Relaxed structures: F

Hydrostatic pressure was applied to F. The atoms and the lattice relaxed at each pressure.

F (R-3m), relaxed in r2SCAN+D3(BJ) (our DFT code) (doubtful):
{"group": "R-3m", "cell": {"a": 3.079, "c": 10.523}, "sites": [["F", "6c", 0, 0, 0.4335]]}

F (R-3m), relaxed in rVV10 (VASP):
{"group": "R-3m", "cell": {"a": 3.003, "c": 10.221}, "sites": [["F", "6c", 0, 0, 0.429]]}

F (R-3m), relaxed in PBEsol+D3 (GPAW):
{"group": "R-3m", "cell": {"a": 3.188, "c": 10.254}, "sites": [["F", "6c", 0, 0, 0.4315]]}

F (R-3m), relaxed in HSE06+D3 (VASP):
{"group": "R-3m", "cell": {"a": 3.185, "c": 10.964}, "sites": [["F", "6c", 0, 0, 0.4366]]}

F (R-3m), relaxed in BLYP+D3 (SIESTA):
{"group": "R-3m", "cell": {"a": 3.111, "c": 10.449}, "sites": [["F", "6c", 0, 0, 0.4303]]}

F (R-3m), at 1.5 GPa, relaxed in r2SCAN+D3(BJ) (our DFT code) (doubtful):
{"group": "R-3m", "cell": {"a": 2.918, "c": 10.25}, "sites": [["F", "6c", 0, 0, 0.0682]]}

F (R-3m), at 1.5 GPa, relaxed in rVV10 (VASP):
{"group": "R-3m", "cell": {"a": 2.895, "c": 10.079}, "sites": [["F", "6c", 0, 0, 0.428]]}

F (R-3m), at 1.5 GPa, relaxed in PBEsol+D3 (GPAW):
{"group": "R-3m", "cell": {"a": 2.954, "c": 10.09}, "sites": [["F", "6c", 0, 0, 0.4304]]}

F (R-3m), at 1.5 GPa, relaxed in HSE06+D3 (VASP):
{"group": "R-3m", "cell": {"a": 2.997, "c": 10.554}, "sites": [["F", "6c", 0, 0, 0.4342]]}

F (R-3m), at 1.5 GPa, relaxed in BLYP+D3 (SIESTA):
{"group": "R-3m", "cell": {"a": 2.968, "c": 10.322}, "sites": [["F", "6c", 0, 0, 0.4295]]}

F (R-3m), at 3 GPa, relaxed in r2SCAN+D3(BJ) (our DFT code) (doubtful):
{"group": "R-3m", "cell": {"a": 2.837, "c": 10.105}, "sites": [["F", "6c", 0, 0, 0.4308]]}

F (R-3m), at 3 GPa, relaxed in rVV10 (VASP):
{"group": "R-3m", "cell": {"a": 2.829, "c": 9.982}, "sites": [["F", "6c", 0, 0, 0.0727]]}

F (R-3m), at 3 GPa, relaxed in PBEsol+D3 (GPAW):
{"group": "R-3m", "cell": {"a": 2.863, "c": 9.964}, "sites": [["F", "6c", 0, 0, 0.0705]]}

F (R-3m), at 3 GPa, relaxed in HSE06+D3 (VASP):
{"group": "R-3m", "cell": {"a": 2.909, "c": 10.328}, "sites": [["F", "6c", 0, 0, 0.0671]]}

F (R-3m), at 3 GPa, relaxed in BLYP+D3 (SIESTA):
{"group": "R-3m", "cell": {"a": 2.891, "c": 10.201}, "sites": [["F", "6c", 0, 0, 0.0713]]}

F (R-3m), at 4.5 GPa, relaxed in r2SCAN+D3(BJ) (our DFT code) (doubtful):
{"group": "R-3m", "cell": {"a": 2.781, "c": 10.004}, "sites": [["F", "6c", 0, 0, 0.4301]]}

F (R-3m), at 4.5 GPa, relaxed in rVV10 (VASP):
{"group": "R-3m", "cell": {"a": 2.78, "c": 9.909}, "sites": [["F", "6c", 0, 0, 0.4267]]}

F (R-3m), at 4.5 GPa, relaxed in PBEsol+D3 (GPAW):
{"group": "R-3m", "cell": {"a": 2.8, "c": 9.875}, "sites": [["F", "6c", 0, 0, 0.4289]]}

F (R-3m), at 4.5 GPa, relaxed in HSE06+D3 (VASP):
{"group": "R-3m", "cell": {"a": 2.84, "c": 10.195}, "sites": [["F", "6c", 0, 0, 0.432]]}

F (R-3m), at 4.5 GPa, relaxed in BLYP+D3 (SIESTA):
{"group": "R-3m", "cell": {"a": 2.832, "c": 10.111}, "sites": [["F", "6c", 0, 0, 0.4281]]}

F (R-3m), at 6 GPa, relaxed in r2SCAN+D3(BJ) (our DFT code) (doubtful):
{"group": "R-3m", "cell": {"a": 2.738, "c": 9.926}, "sites": [["F", "6c", 0, 0, 0.4296]]}

F (R-3m), at 6 GPa, relaxed in rVV10 (VASP):
{"group": "R-3m", "cell": {"a": 2.741, "c": 9.85}, "sites": [["F", "6c", 0, 0, 0.4263]]}

F (R-3m), at 6 GPa, relaxed in PBEsol+D3 (GPAW):
{"group": "R-3m", "cell": {"a": 2.753, "c": 9.806}, "sites": [["F", "6c", 0, 0, 0.4284]]}

F (R-3m), at 6 GPa, relaxed in HSE06+D3 (VASP):
{"group": "R-3m", "cell": {"a": 2.788, "c": 10.094}, "sites": [["F", "6c", 0, 0, 0.0686]]}

F (R-3m), at 6 GPa, relaxed in BLYP+D3 (SIESTA):
{"group": "R-3m", "cell": {"a": 2.788, "c": 10.04}, "sites": [["F", "6c", 0, 0, 0.0723]]}
